Relaxed structures: Mg2Si

In Mg2Si, one Mg atom in 32 was replaced by As or Ru. All runs used one cell of 48 atoms, in which the atoms and the lattice relaxed.

As substituting for Mg in Mg2Si (Fm-3m), 1 in 32, relaxed in r2SCAN (our DFT code):
{"group": "I-43m", "cell": {"a": 12.671}, "sites": [["As", "2a", 0, 0, 0], ["Mg", "6b", 0, 0, 0.5], ["Mg", "8c", 0.2478, 0.2478, 0.7522], ["Mg", "12d", 0, 0.25, 0.5], ["Mg", "12e", 0, 0, 0.2501], ["Mg", "24g", 0.0002, 0.2498, 0.2498], ["Si", "8c", 0.1236, 0.1236, 0.1236], ["Si", "24g", 0.1251, 0.3748, 0.3748]]}

As substituting for Mg in Mg2Si (Fm-3m), 1 in 32, relaxed in PBEsol (our DFT code):
{"group": "I-43m", "cell": {"a": 12.642}, "sites": [["As", "2a", 0, 0, 0], ["Mg", "6b", 0, 0, 0.5], ["Mg", "8c", 0.2486, 0.2486, 0.7514], ["Mg", "12d", 0, 0.25, 0.5], ["Mg", "12e", 0, 0, 0.251], ["Mg", "24g", 0.0005, 0.2496, 0.7504], ["Si", "8c", 0.1225, 0.1225, 0.1225], ["Si", "24g", 0.1248, 0.3745, 0.3745]]}

As substituting for Mg in Mg2Si (Fm-3m), 1 in 32, relaxed in HSE06 (VASP):
{"group": "I-43m", "cell": {"a": 12.65}, "sites": [["As", "2a", 0, 0, 0], ["Mg", "6b", 0, 0, 0.5], ["Mg", "8c", 0.2482, 0.2482, 0.7518], ["Mg", "12d", 0, 0.25, 0.5], ["Mg", "12e", 0, 0, 0.2518], ["Mg", "24g", 0.0005, 0.2495, 0.7505], ["Si", "8c", 0.122, 0.122, 0.122], ["Si", "24g", 0.1247, 0.3745, 0.3745]]}

Ru substituting for Mg in Mg2Si (Fm-3m), 1 in 32, relaxed in r2SCAN (our DFT code):
{"group": "I-43m", "cell": {"a": 12.61}, "sites": [["Mg", "6b", 0, 0, 0.5], ["Mg", "8c", 0.2469, 0.2469, 0.2469], ["Mg", "12d", 0, 0.25, 0.5], ["Mg", "12e", 0, 0, 0.2461], ["Mg", "24g", 0.0011, 0.2488, 0.7512], ["Ru", "2a", 0, 0, 0], ["Si", "8c", 0.116, 0.116, 0.116], ["Si", "24g", 0.1252, 0.3745, 0.3745]]}

Ru substituting for Mg in Mg2Si (Fm-3m), 1 in 32, relaxed in PBEsol (our DFT code):
{"group": "I-43m", "cell": {"a": 12.582}, "sites": [["Mg", "6b", 0, 0, 0.5], ["Mg", "8c", 0.2462, 0.2462, 0.2462], ["Mg", "12d", 0, 0.25, 0.5], ["Mg", "12e", 0, 0, 0.2471], ["Mg", "24g", 0.0012, 0.2485, 0.7515], ["Ru", "2a", 0, 0, 0], ["Si", "8c", 0.1148, 0.1148, 0.1148], ["Si", "24g", 0.1251, 0.3743, 0.3743]]}

Ru substituting for Mg in Mg2Si (Fm-3m), 1 in 32, relaxed in HSE06 (VASP):
{"group": "I-43m", "cell": {"a": 12.592}, "sites": [["Mg", "6b", 0, 0, 0.5], ["Mg", "8c", 0.2467, 0.2467, 0.2467], ["Mg", "12d", 0, 0.25, 0.5], ["Mg", "12e", 0, 0, 0.2468], ["Mg", "24g", 0.0013, 0.2485, 0.7515], ["Ru", "2a", 0, 0, 0], ["Si", "8c", 0.115, 0.115, 0.115], ["Si", "24g", 0.1251, 0.3743, 0.3743]]}
